Computed properties of TaNb5W4Co2 (I4mm)

This crystal was modelled from Ta3W2Mo (P4/mmm) by replacing 83.3% of the Ta by Nb in an ordered pattern, then replacing Mo by Co.

Structure relaxed by r2SCAN in the program VASP. Relaxed separately: PBEsol (VASP) and the machine-learned potential PET-OMat-S.

Computing times, on virtual CPUs of a shared Intel Xeon server
Method | k-points | One run
r2SCAN (VASP) | 7×7×7 | not given
r2SCAN (GPAW) | 7×7×7 | 39 min on 8 CPUs
PBEsol (VASP) | 7×7×7 | not given
MGGAC (VASP) | 7×7×7 | not given
PET-OMat-S | n/a | under 1 s on 1 CPU
One run is the wall time to compute the 12-atom cell from scratch, at fixed geometry with those k-points, plus any analysis of its bands, orbitals and charges, which differs between methods.

The properties listed below are for a state with no moment on Co. The density of states is a broadened average over interpolated bands, and can be 20% or more from the value at the Fermi level itself. A review of the runs doubts the formation energy, density of states and volume per atom from r2SCAN (VASP), as a missing or small moment may come from starting with too little spin, or none.

Property | Method and value
Formation energy (eV/atom) | r2SCAN gives 0.012, PBEsol gives −0.033, PET-OMat-S gives −0.020
Volume per atom (Å³) | r2SCAN gives 16.00, PBEsol gives 15.66, PET-OMat-S gives 16.33
Bulk modulus (GPa) | PET-OMat-S gives 214
Density of states within 0.4 eV of E_F (states/eV per atom) | r2SCAN gives 0.85, PBEsol gives 0.91

It has no band gap in r2SCAN, and the states at the Fermi level are mainly Co d, Nb d and W d.

At 0 K, PET-OMat-S finds no imaginary vibration in a supercell of 48 atoms.

The crystal is tetragonal (I4mm). Its primitive cell in POSCAR format:
TaNb5W4Co2
1.0
-3.196 3.196 0
-3.196 -3.196 0
3.196 0 9.3994
Co Nb Ta W
2 5 1 4
Direct
0.2502 0.7502 0.5004
0.7502 0.2502 0.5004
0.9998 0.9998 0.9996
0.5001 0.5001 0.0001
0.171 0.171 0.342
0.671 0.671 0.342
0.3291 0.3291 0.6582
0.8286 0.8286 0.6572
0.0873 0.5873 0.1746
0.5873 0.0873 0.1746
0.4128 0.9128 0.8255
0.9128 0.4128 0.8255